Relaxed structures: NaCuS

In NaCuS, every Na atom was replaced by Li, Rb or Ag. Each began in the structure of NaCuS, and the atoms and the lattice relaxed within its symmetry.

NaCuS (P63/mmc), relaxed in LDA (VASP):
{"group": "P6_3/mmc", "cell": {"a": 3.832, "c": 7.901}, "sites": [["Cu", "2c", "1/3", "2/3", 0.25], ["Na", "2a", 0, 0, 0], ["S", "2d", "1/3", "2/3", 0.75]]}

NaCuS (P63/mmc), relaxed in vdW-DF2 (VASP):
{"group": "P6_3/mmc", "cell": {"a": 4.046, "c": 8.218}, "sites": [["Cu", "2c", "1/3", "2/3", 0.25], ["Na", "2a", 0, 0, 0], ["S", "2d", "1/3", "2/3", 0.75]]}

NaCuS (P63/mmc), relaxed in SCAN (VASP):
{"group": "P6_3/mmc", "cell": {"a": 3.884, "c": 7.997}, "sites": [["Cu", "2c", "1/3", "2/3", 0.25], ["Na", "2a", 0, 0, 0], ["S", "2d", "1/3", "2/3", 0.75]]}

NaCuS (P63/mmc), relaxed in HSE03 (our DFT code):
{"group": "P6_3/mmc", "cell": {"a": 3.941, "c": 8.066}, "sites": [["Cu", "2c", "1/3", "2/3", 0.25], ["Na", "2a", 0, 0, 0], ["S", "2d", "1/3", "2/3", 0.75]]}

NaCuS (P63/mmc), relaxed in vdW-DF-cx (SIESTA):
{"group": "P6_3/mmc", "cell": {"a": 3.928, "c": 8.012}, "sites": [["Cu", "2c", "1/3", "2/3", 0.25], ["Na", "2a", 0, 0, 0], ["S", "2d", "1/3", "2/3", 0.75]]}

LiCuS (P63/mmc), relaxed in PBEsol (our DFT code):
{"group": "P6_3/mmc", "cell": {"a": 3.826, "c": 6.794}, "sites": [["Cu", "2c", "1/3", "2/3", 0.25], ["Li", "2a", 0, 0, 0], ["S", "2d", "1/3", "2/3", 0.75]]}

LiCuS (P63/mmc), relaxed in LDA (VASP):
{"group": "P6_3/mmc", "cell": {"a": 3.798, "c": 6.616}, "sites": [["Cu", "2c", "1/3", "2/3", 0.25], ["Li", "2a", 0, 0, 0], ["S", "2d", "1/3", "2/3", 0.75]]}

LiCuS (P63/mmc), relaxed in vdW-DF2 (VASP):
{"group": "P6_3/mmc", "cell": {"a": 3.983, "c": 7.243}, "sites": [["Cu", "2c", "1/3", "2/3", 0.25], ["Li", "2a", 0, 0, 0], ["S", "2d", "1/3", "2/3", 0.75]]}

LiCuS (P63/mmc), relaxed in SCAN (VASP):
{"group": "P6_3/mmc", "cell": {"a": 3.834, "c": 6.911}, "sites": [["Cu", "2c", "1/3", "2/3", 0.25], ["Li", "2a", 0, 0, 0], ["S", "2d", "1/3", "2/3", 0.75]]}

LiCuS (P63/mmc), relaxed in HSE06 (our DFT code):
{"group": "P6_3/mmc", "cell": {"a": 3.89, "c": 6.798}, "sites": [["Cu", "2c", "1/3", "2/3", 0.25], ["Li", "2a", 0, 0, 0], ["S", "2d", "1/3", "2/3", 0.75]]}

LiCuS (P63/mmc), relaxed in HSE03 (our DFT code):
{"group": "P6_3/mmc", "cell": {"a": 3.891, "c": 6.812}, "sites": [["Cu", "2c", "1/3", "2/3", 0.25], ["Li", "2a", 0, 0, 0], ["S", "2d", "1/3", "2/3", 0.75]]}

LiCuS (P63/mmc), relaxed in vdW-DF-cx (SIESTA):
{"group": "P6_3/mmc", "cell": {"a": 3.89, "c": 6.624}, "sites": [["Cu", "2c", "1/3", "2/3", 0.25], ["Li", "2a", 0, 0, 0], ["S", "2d", "1/3", "2/3", 0.75]]}

RbCuS (P63/mmc), relaxed in PBEsol (our DFT code):
{"group": "P6_3/mmc", "cell": {"a": 3.941, "c": 10.065}, "sites": [["Cu", "2c", "1/3", "2/3", 0.25], ["Rb", "2a", 0, 0, 0], ["S", "2d", "1/3", "2/3", 0.75]]}

RbCuS (P63/mmc), relaxed in LDA (VASP):
{"group": "P6_3/mmc", "cell": {"a": 3.901, "c": 9.875}, "sites": [["Cu", "2c", "1/3", "2/3", 0.25], ["Rb", "2a", 0, 0, 0], ["S", "2d", "1/3", "2/3", 0.75]]}

RbCuS (P63/mmc), relaxed in vdW-DF2 (VASP):
{"group": "P6_3/mmc", "cell": {"a": 4.166, "c": 10.272}, "sites": [["Cu", "2c", "1/3", "2/3", 0.25], ["Rb", "2a", 0, 0, 0], ["S", "2d", "1/3", "2/3", 0.75]]}

RbCuS (P63/mmc), relaxed in SCAN (VASP):
{"group": "P6_3/mmc", "cell": {"a": 3.972, "c": 10.156}, "sites": [["Cu", "2c", "1/3", "2/3", 0.25], ["Rb", "2a", 0, 0, 0], ["S", "2d", "1/3", "2/3", 0.75]]}

RbCuS (P63/mmc), relaxed in HSE06 (our DFT code):
{"group": "P6_3/mmc", "cell": {"a": 4.035, "c": 10.122}, "sites": [["Cu", "2c", "1/3", "2/3", 0.25], ["Rb", "2a", 0, 0, 0], ["S", "2d", "1/3", "2/3", 0.75]]}

RbCuS (P63/mmc), relaxed in HSE03 (our DFT code):
{"group": "P6_3/mmc", "cell": {"a": 4.037, "c": 10.13}, "sites": [["Cu", "2c", "1/3", "2/3", 0.25], ["Rb", "2a", 0, 0, 0], ["S", "2d", "1/3", "2/3", 0.75]]}

RbCuS (P63/mmc), relaxed in vdW-DF-cx (SIESTA):
{"group": "P6_3/mmc", "cell": {"a": 3.991, "c": 9.912}, "sites": [["Cu", "2c", "1/3", "2/3", 0.25], ["Rb", "2a", 0, 0, 0], ["S", "2d", "1/3", "2/3", 0.75]]}

AgCuS (P63/mmc), unstable to distortion according to a learned potential, relaxed in r2SCAN (our DFT code):
{"group": "P6_3/mmc", "cell": {"a": 3.908, "c": 7.485}, "sites": [["Ag", "2a", 0, 0, 0], ["Cu", "2c", "1/3", "2/3", 0.25], ["S", "2d", "1/3", "2/3", 0.75]]}

AgCuS (P63/mmc), unstable to distortion according to a learned potential, relaxed in PBEsol (our DFT code):
{"group": "P6_3/mmc", "cell": {"a": 3.891, "c": 7.181}, "sites": [["Ag", "2a", 0, 0, 0], ["Cu", "2c", "1/3", "2/3", 0.25], ["S", "2d", "1/3", "2/3", 0.75]]}

AgCuS (P63/mmc), unstable to distortion according to a learned potential, relaxed in LDA (VASP):
{"group": "P6_3/mmc", "cell": {"a": 3.867, "c": 7.016}, "sites": [["Ag", "2a", 0, 0, 0], ["Cu", "2c", "1/3", "2/3", 0.25], ["S", "2d", "1/3", "2/3", 0.75]]}

AgCuS (P63/mmc), unstable to distortion according to a learned potential, relaxed in vdW-DF2 (VASP):
{"group": "P6_3/mmc", "cell": {"a": 4.055, "c": 8.11}, "sites": [["Ag", "2a", 0, 0, 0], ["Cu", "2c", "1/3", "2/3", 0.25], ["S", "2d", "1/3", "2/3", 0.75]]}

AgCuS (P63/mmc), unstable to distortion according to a learned potential, relaxed in SCAN (VASP):
{"group": "P6_3/mmc", "cell": {"a": 3.896, "c": 7.434}, "sites": [["Ag", "2a", 0, 0, 0], ["Cu", "2c", "1/3", "2/3", 0.25], ["S", "2d", "1/3", "2/3", 0.75]]}

AgCuS (P63/mmc), unstable to distortion according to a learned potential, relaxed in HSE06 (our DFT code):
{"group": "P6_3/mmc", "cell": {"a": 3.947, "c": 7.457}, "sites": [["Ag", "2a", 0, 0, 0], ["Cu", "2c", "1/3", "2/3", 0.25], ["S", "2d", "1/3", "2/3", 0.75]]}

AgCuS (P63/mmc), unstable to distortion according to a learned potential, relaxed in HSE03 (our DFT code):
{"group": "P6_3/mmc", "cell": {"a": 3.949, "c": 7.467}, "sites": [["Ag", "2a", 0, 0, 0], ["Cu", "2c", "1/3", "2/3", 0.25], ["S", "2d", "1/3", "2/3", 0.75]]}

AgCuS (P63/mmc), unstable to distortion according to a learned potential, relaxed in vdW-DF-cx (SIESTA) (doubtful: it relaxed to a cell whose proportions differ from the given one's by over 8%):
{"group": "P6_3/mmc", "cell": {"a": 3.973, "c": 6.897}, "sites": [["Ag", "2a", 0, 0, 0], ["Cu", "2c", "1/3", "2/3", 0.25], ["S", "2d", "1/3", "2/3", 0.75]]}

AgCuS (P63/mmc), held on the lattice of NaCuS, relaxed in r2SCAN (our DFT code):
{"group": "P6_3/mmc", "cell": {"a": 3.897, "c": 8.061}, "sites": [["Ag", "2a", 0, 0, 0], ["Cu", "2c", "1/3", "2/3", 0.25], ["S", "2d", "1/3", "2/3", 0.75]]}

AgCuS (P63/mmc), held on the lattice of NaCuS, relaxed in PBEsol (our DFT code):
{"group": "P6_3/mmc", "cell": {"a": 3.866, "c": 8.137}, "sites": [["Ag", "2a", 0, 0, 0], ["Cu", "2c", "1/3", "2/3", 0.25], ["S", "2d", "1/3", "2/3", 0.75]]}

AgCuS (P63/mmc), held on the lattice of NaCuS, relaxed in LDA (VASP):
{"group": "P6_3/mmc", "cell": {"a": 3.833, "c": 7.9}, "sites": [["Ag", "2a", 0, 0, 0], ["Cu", "2c", "1/3", "2/3", 0.25], ["S", "2d", "1/3", "2/3", 0.75]]}

AgCuS (P63/mmc), held on the lattice of NaCuS, relaxed in vdW-DF2 (VASP):
{"group": "P6_3/mmc", "cell": {"a": 4.046, "c": 8.217}, "sites": [["Ag", "2a", 0, 0, 0], ["Cu", "2c", "1/3", "2/3", 0.25], ["S", "2d", "1/3", "2/3", 0.75]]}

AgCuS (P63/mmc), held on the lattice of NaCuS, relaxed in SCAN (VASP):
{"group": "P6_3/mmc", "cell": {"a": 3.884, "c": 7.995}, "sites": [["Ag", "2a", 0, 0, 0], ["Cu", "2c", "1/3", "2/3", 0.25], ["S", "2d", "1/3", "2/3", 0.75]]}

AgCuS (P63/mmc), held on the lattice of NaCuS, relaxed in HSE06 (our DFT code):
{"group": "P6_3/mmc", "cell": {"a": 3.94, "c": 8.052}, "sites": [["Ag", "2a", 0, 0, 0], ["Cu", "2c", "1/3", "2/3", 0.25], ["S", "2d", "1/3", "2/3", 0.75]]}

AgCuS (P63/mmc), held on the lattice of NaCuS, relaxed in HSE03 (our DFT code):
{"group": "P6_3/mmc", "cell": {"a": 3.941, "c": 8.067}, "sites": [["Ag", "2a", 0, 0, 0], ["Cu", "2c", "1/3", "2/3", 0.25], ["S", "2d", "1/3", "2/3", 0.75]]}

AgCuS (P63/mmc), held on the lattice of NaCuS, relaxed in vdW-DF-cx (SIESTA):
{"group": "P6_3/mmc", "cell": {"a": 3.928, "c": 8.011}, "sites": [["Ag", "2a", 0, 0, 0], ["Cu", "2c", "1/3", "2/3", 0.25], ["S", "2d", "1/3", "2/3", 0.75]]}
